Monoclinic Cd2V4O9F2 from first principles

The starting structure is that of Pb2Ti4O9F2 (C2/m), with Ti replaced by V, and Pb replaced by Cd.

VASP relaxed the atoms and the lattice in PBE+U, with PBE PAW potentials (O, F, V_pv, Cd), a 520 eV cutoff, Gaussian smearing of 0.05 eV, U = 3.25 eV on V d and 6×6×6 k-points along the computed cell's own vectors. r2SCAN was run once at that geometry, with no U, from the same starting spins. The spins are collinear and spin–orbit coupling is left out, so no moment has an orbital part. An atom's moment is the part within a sphere round it, so the atoms' moments needn't add up to the cell's. In a test, such moments on V to Ni lay typically 0.2 to 0.4 μB from measured ordered moments. In a test, a search of spin orders like the one below ended with antiparallel spins for three in four known antiferromagnets, and with parallel ones for seven in eight ferromagnets.

Computing times, on virtual CPUs of a shared server
Method | k-points | Work | Runs | Total CPU time
PBE+U (VASP) | 6×6×6 | 1 cell of 17 atoms, relaxed | 21 | 43 h
r2SCAN (VASP) | 6×6×6 | 1 cell of 17 atoms, fixed geometry | 1 | 5.4 h
A total includes any relaxation, mostly from another method's geometry, and further runs for band edges, spin states, other properties or references, whose cells and meshes can differ.

The PBE+U formation energy is against the pure elements, each relaxed by the same method but with no U on V. It includes the fitted corrections of Wang et al. (2021) that the Materials Project uses: −0.687 eV for each O, −0.462 eV for each F and −1.700 eV for each V. In a test on known compounds, such values lay typically 0.05 eV per atom from measured enthalpies, and over 0.18 in one case of ten. It doesn't show whether the crystal is stable against other compounds.

Net spin moment of the 17-atom cell: PBE+U gives 4.00 μB, r2SCAN gives 4.00 μB
Formation energy: PBE+U gives −2.301 eV/atom
Volume: PBE+U gives 12.44 Å³ per atom

In PBE+U the state given has parallel spins, and a gap at the computed k-points. Its spins started with sizes of 3 μB on V. The crystal was first relaxed from a start with parallel spins, and two other patterns of signs were then tried at that geometry. The first state was taken further. The nearest other had antiparallel spins that cancel, and lay 96 meV per atom of V above it. An order that wasn't tried may lie lower. While the symmetry was kept, the lowest of these states had partly filled d levels and no gap. So it was relaxed again with no symmetry, which lets the d orbitals fill otherwise. That lowered it by 30 meV per atom, and gave the structure and values here. The orders weren't compared again. Any distortions of under 0.02 Å were then averaged out. The crystal started in the space group C2/m and ended in Cm. That change may belong to this one state at 0 K, and need not be seen in a sample.

The crystal is monoclinic (Cm). Its 17-atom cell in fractional coordinates:
a, b, c = 3.817, 7.706, 7.69 Å; α, β, γ = 81.73°, 104.37°, 104.34°
O 0.2021 0.164 0.2346
O 0.8014 0.8446 0.7528
O 0.8472 0.2876 0.4013
O 0.1587 0.7205 0.5914
O 0.4988 0.0005 0.9916
O 0.4476 0.5492 0.3404
O 0.566 0.4565 0.6699
O 0.6332 0.8999 0.3611
O 0.3728 0.1089 0.6312
F 0.6889 0.3474 0.0249
F 0.3147 0.6519 0.972
V 0.6657 0.0989 0.2269
V 0.3474 0.8963 0.793
V 0.6286 0.6975 0.5542
V 0.3749 0.2854 0.4589
Cd 0.1121 0.3926 0.8262
Cd 0.8962 0.5937 0.1932

Spin moments in μB, in the same order of atoms:
PBE+U: −0.03 −0.05 −0.02 −0.03 −0.11 −0.02 −0.03 −0.10 −0.09 0.00 0.00 1.06 1.08 1.07 1.11 0.00 0.01
r2SCAN: −0.02 −0.08 −0.02 −0.04 −0.14 −0.03 −0.02 −0.12 −0.11 0.00 0.00 1.02 1.10 1.10 1.12 0.00 0.00